Relaxed structures: Rh4Ni3

Hydrostatic pressure was applied to Rh4Ni3. The atoms and the lattice relaxed at each pressure.

Rh4Ni3 (Cm), at 2.5 GPa, spin-polarized, relaxed in r2SCAN (VASP):
{"group": "Cm", "cell": {"a": 8.285, "b": 3.663, "c": 5.81, "beta": 97.87}, "sites": [["Ni", "2a", 0.1395, 0, 0.4157], ["Ni", "2a", 0.4283, 0, 0.2709], ["Ni", "2a", 0.4999, 0.5, 0.0006], ["Rh", "2a", 0.0685, 0.5, 0.7016], ["Rh", "2a", 0.212, 0.5, 0.1401], ["Rh", "2a", 0.285, 0, 0.849], ["Rh", "2a", 0.3576, 0.5, 0.5569]]}

Rh4Ni3 (Cm), at 2.5 GPa, spin-polarized, relaxed in PBEsol (VASP):
{"group": "Cm", "cell": {"a": 8.203, "b": 3.64, "c": 5.761, "beta": 97.89}, "sites": [["Ni", "2a", 0.1402, 0, 0.4164], ["Ni", "2a", 0.4273, 0, 0.2717], ["Ni", "2a", 0.5, 0.5, 0.9996], ["Rh", "2a", 0.0692, 0.5, 0.7006], ["Rh", "2a", 0.2113, 0.5, 0.1392], ["Rh", "2a", 0.2858, 0, 0.8499], ["Rh", "2a", 0.357, 0.5, 0.5572]]}

Rh4Ni3 (Cm), at 5 GPa, spin-polarized, relaxed in r2SCAN (VASP):
{"group": "Cm", "cell": {"a": 8.259, "b": 3.651, "c": 5.79, "beta": 97.85}, "sites": [["Ni", "2a", 0.1396, 0, 0.4156], ["Ni", "2a", 0.4282, 0, 0.2709], ["Ni", "2a", 0.4998, 0.5, 0.0008], ["Rh", "2a", 0.0686, 0.5, 0.7015], ["Rh", "2a", 0.2118, 0.5, 0.1402], ["Rh", "2a", 0.285, 0, 0.849], ["Rh", "2a", 0.3576, 0.5, 0.5568]]}

Rh4Ni3 (Cm), at 5 GPa, spin-polarized, relaxed in PBEsol (VASP):
{"group": "Cm", "cell": {"a": 8.177, "b": 3.629, "c": 5.744, "beta": 97.89}, "sites": [["Ni", "2a", 0.1402, 0, 0.4163], ["Ni", "2a", 0.4273, 0, 0.2718], ["Ni", "2a", 0.4999, 0.5, 0.9997], ["Rh", "2a", 0.0692, 0.5, 0.7005], ["Rh", "2a", 0.2112, 0.5, 0.1393], ["Rh", "2a", 0.2859, 0, 0.8501], ["Rh", "2a", 0.357, 0.5, 0.5572]]}

Rh4Ni3 (Cm), at 7.5 GPa, spin-polarized, relaxed in r2SCAN (VASP):
{"group": "Cm", "cell": {"a": 8.234, "b": 3.64, "c": 5.771, "beta": 97.84}, "sites": [["Ni", "2a", 0.1396, 0, 0.4155], ["Ni", "2a", 0.4282, 0, 0.2709], ["Ni", "2a", 0.4998, 0.5, 0.001], ["Rh", "2a", 0.0687, 0.5, 0.7014], ["Rh", "2a", 0.2117, 0.5, 0.1402], ["Rh", "2a", 0.2851, 0, 0.8491], ["Rh", "2a", 0.3577, 0.5, 0.5567]]}

Rh4Ni3 (Cm), at 7.5 GPa, spin-polarized, relaxed in PBEsol (VASP):
{"group": "Cm", "cell": {"a": 8.153, "b": 3.619, "c": 5.728, "beta": 97.89}, "sites": [["Ni", "2a", 0.1402, 0, 0.4161], ["Ni", "2a", 0.4273, 0, 0.2719], ["Ni", "2a", 0.4999, 0.5, 0.9998], ["Rh", "2a", 0.0693, 0.5, 0.7003], ["Rh", "2a", 0.2111, 0.5, 0.1393], ["Rh", "2a", 0.286, 0, 0.8503], ["Rh", "2a", 0.3571, 0.5, 0.5571]]}
